Cd2Pb2BiAs3 (C2)

Cd2Pb2BiAs3 was built from Cd2Sn2PAs3 (C2) by replacing P by Bi, then replacing Sn by Pb.

Our DFT code relaxed the cell in r2SCAN, with our DFT code's soft PAW datasets, plane waves to 500 eV, Gaussian smearing of 0.1 eV. A copy was also relaxed with PBEsol (our DFT code), the machine-learned potential PET-MAD-S 1.6 and r2SCAN+rVV10 (our DFT code).

Computing times, on virtual CPUs of a shared AMD EPYC server
Method | k-points | One run
r2SCAN (our DFT code) | 7×7×7 | 3.6 min on 2 CPUs
PBEsol (our DFT code) | 7×7×7 | 3.8 min on 1 CPU
MN15-L (VASP) | 7×7×7 | not given
r2SCAN+rVV10 (our DFT code) | 7×7×7 | 1.8 min on 2 CPUs
HSE06 (our DFT code) | 7×7×7 | 1.7 min on 16 CPUs
PET-MAD-S 1.6 | n/a | under 1 s on 1 CPU
One run is the wall time to compute the 8-atom cell from scratch, at fixed geometry with those k-points, plus any analysis of its bands, orbitals and charges, which differs between methods.

The density of states is a broadened average over interpolated bands, and can be 20% or more from the value at the Fermi level itself.

The crystal is monoclinic (C2). Its primitive cell in POSCAR format:
Cd2Pb2BiAs3
1.0
7.136 -3.1461 0.0051
7.136 3.1461 0.0051
-2.926 0 5.7169
Bi As Cd Pb
1 3 2 2
Direct
0.7952 0.2048 0.5
0.2431 0.7569 0
0.4906 0.0044 0.7476
0.9956 0.5094 0.2524
0.1608 0.1185 0.9244
0.8815 0.8392 0.0756
0.6197 0.6296 0.371
0.3704 0.3803 0.629

Formation energy (eV/atom): r2SCAN gives −0.021, PBEsol gives 0.111, PET-MAD-S 1.6 gives −0.007, r2SCAN+rVV10 gives 0.024
Volume per atom (Å³): r2SCAN gives 32.10, PBEsol gives 31.42, PET-MAD-S 1.6 gives 31.99, r2SCAN+rVV10 gives 31.49
Bulk modulus (GPa): PET-MAD-S 1.6 gives 42
Density of states at E_F (states/eV per atom): r2SCAN gives 0.07, PBEsol gives 0.12, r2SCAN+rVV10 gives 0.06
Shear modulus (GPa): PET-MAD-S 1.6 gives 15
Debye temperature from elasticity (K): PET-MAD-S 1.6 gives 153

It has no band gap in r2SCAN, and the states at the Fermi level are mainly As p and Bi p.

At 0 K, r2SCAN finds no imaginary vibration at the zone centre.